Relaxed structures: Fe2O3

A uniaxial stress strained Fe2O3 along [100]. Positive strain is tensile. The atoms and the rest of the lattice relaxed, so that the only stress is the imposed one.

Fe2O3 (Pbcn), +1% uniaxial strain along [100], spin-polarized, relaxed in r2SCAN (VASP):
{"group": "Pbcn", "cell": {"a": 7.534, "b": 5.084, "c": 5.24}, "sites": [["Fe", "8d", 0.114, 0.2477, 0.0295], ["O", "4c", 0, 0.0477, 0.75], ["O", "8d", 0.1544, 0.3928, 0.3997]]}

Fe2O3 (Pbcn), +1% uniaxial strain along [100], spin-polarized, relaxed in PBEsol (Quantum ESPRESSO) (doubtful):
{"group": "Pbcn", "cell": {"a": 6.964, "b": 4.804, "c": 4.912}, "sites": [["Fe", "8d", 0.1044, 0.2508, 0.0388], ["O", "4c", 0, 0.057, 0.75], ["O", "8d", 0.1562, 0.3904, 0.4025]]}

Fe2O3 (Pbcn), +1% uniaxial strain along [100], other dimensions held, spin-polarized, relaxed in r2SCAN (VASP):
{"group": "Pbcn", "cell": {"a": 7.534, "b": 5.101, "c": 5.257}, "sites": [["Fe", "8d", 0.114, 0.248, 0.0297], ["O", "4c", 0, 0.0482, 0.75], ["O", "8d", 0.1544, 0.3933, 0.399]]}

Fe2O3 (Pbcn), +1% uniaxial strain along [100], other dimensions held, spin-polarized, relaxed in PBEsol (Quantum ESPRESSO) (doubtful):
{"group": "Pbcn", "cell": {"a": 6.964, "b": 4.815, "c": 4.924}, "sites": [["Fe", "8d", 0.1043, 0.2507, 0.0387], ["O", "4c", 0, 0.0568, 0.75], ["O", "8d", 0.1561, 0.3906, 0.4024]]}
